Relaxed structures: Co4GeSi

In Co4GeSi, every Si atom was replaced by Ti, Sn or Pt. Each began in the structure of Co4GeSi, and the atoms and the lattice relaxed within its symmetry.

Co4GePt (P-6m2), held on the lattice of Co4GeSi, spin-polarized, relaxed in PBE:
{"group": "P-6m2", "cell": {"a": 3.944, "c": 4.956}, "sites": [["Co", "1a", 0, 0, 0], ["Co", "1d", "1/3", "2/3", 0.5], ["Co", "2i", "2/3", "1/3", 0.2505], ["Ge", "1c", "1/3", "2/3", 0], ["Pt", "1b", 0, 0, 0.5]]}
